Relaxed structures: Zr3Fe2Cu

The outermost plane of Cu on both faces of a (110) film of Zr3Fe2Cu was replaced by Zn, Ag or Au. The film has 24 atoms in its cell. They relaxed, at the in-plane lattice that an earlier step gave it.

A (110) film of Zr3Fe2Cu, about 9 Å thick, relaxed in PBEsol:
24
Lattice="9.696 0 0 0 4.421 0 0 0 19.6315" pbc="T T F"
Zr 0 2.21 6.437
Zr 3.03 2.21 6.437
Zr 6.666 2.21 6.437
Cu 4.848 0 6.698
Fe 1.611 0 6.764
Fe 8.085 0 6.764
Cu 4.848 2.21 8.412
Fe 1.591 2.21 8.637
Fe 8.105 2.21 8.637
Zr 0 0 8.712
Zr 3.12 0 8.709
Zr 6.576 0 8.709
Zr 0 2.21 10.919
Zr 3.12 2.21 10.923
Zr 6.576 2.21 10.923
Fe 1.591 0 10.994
Fe 8.105 0 10.994
Cu 4.848 0 11.219
Fe 1.611 2.21 12.868
Cu 4.848 2.21 12.933
Fe 8.085 2.21 12.868
Zr 0 0 13.195
Zr 3.03 0 13.195
Zr 6.666 0 13.195

A (110) film of Zr3Fe2Cu, about 9 Å thick, with Zn for the outermost Cu, relaxed in PBEsol:
24
Lattice="9.696 0 0 0 4.421 0 0 0 19.7583" pbc="T T F"
Zr 0 2.21 6.508
Zr 2.991 2.21 6.484
Zr 6.705 2.21 6.484
Zn 4.848 0 6.558
Fe 1.61 0 6.825
Fe 8.086 0 6.825
Cu 4.848 2.21 8.444
Fe 1.59 2.21 8.718
Fe 8.106 2.21 8.718
Zr 0 0 8.782
Zr 3.129 0 8.771
Zr 6.567 0 8.771
Fe 1.59 0 11.041
Fe 8.106 0 11.041
Zr 0 2.21 10.977
Zr 3.129 2.21 10.987
Zr 6.567 2.21 10.987
Cu 4.848 0 11.315
Fe 1.61 2.21 12.933
Fe 8.086 2.21 12.933
Zn 4.848 2.21 13.2
Zr 0 0 13.25
Zr 2.991 0 13.274
Zr 6.705 0 13.274

A (110) film of Zr3Fe2Cu, about 9 Å thick, with Ag for the outermost Cu, relaxed in PBEsol:
24
Lattice="9.696 0 0 0 4.421 0 0 0 19.7583" pbc="T T F"
Ag 4.848 0 6.538
Zr 0 2.21 6.486
Zr 2.967 2.21 6.5
Zr 6.729 2.21 6.5
Fe 1.597 0 6.819
Fe 8.099 0 6.819
Cu 4.848 2.21 8.518
Fe 1.581 2.21 8.71
Fe 8.115 2.21 8.71
Zr 0 0 8.775
Zr 3.111 0 8.784
Zr 6.585 0 8.784
Fe 1.581 0 11.049
Fe 8.115 0 11.049
Zr 0 2.21 10.984
Zr 3.111 2.21 10.975
Zr 6.585 2.21 10.975
Cu 4.848 0 11.24
Fe 1.597 2.21 12.939
Fe 8.099 2.21 12.939
Ag 4.848 2.21 13.22
Zr 0 0 13.272
Zr 2.967 0 13.259
Zr 6.729 0 13.259

A (110) film of Zr3Fe2Cu, about 9 Å thick, with Au for the outermost Cu, relaxed in PBEsol:
24
Lattice="9.696 0 0 0 4.421 0 0 0 19.7583" pbc="T T F"
Zr 0 2.21 6.489
Zr 3.013 2.21 6.456
Zr 6.683 2.21 6.456
Au 4.848 0 6.606
Fe 1.597 0 6.814
Fe 8.099 0 6.814
Cu 4.848 2.21 8.566
Fe 1.587 2.21 8.704
Fe 8.109 2.21 8.704
Zr 0 0 8.771
Zr 3.099 0 8.783
Zr 6.597 0 8.783
Zr 0 2.21 10.987
Zr 3.099 2.21 10.975
Zr 6.597 2.21 10.975
Fe 1.587 0 11.055
Fe 8.109 0 11.055
Cu 4.848 0 11.192
Fe 1.597 2.21 12.944
Fe 8.099 2.21 12.944
Au 4.848 2.21 13.152
Zr 0 0 13.269
Zr 3.013 0 13.302
Zr 6.683 0 13.302
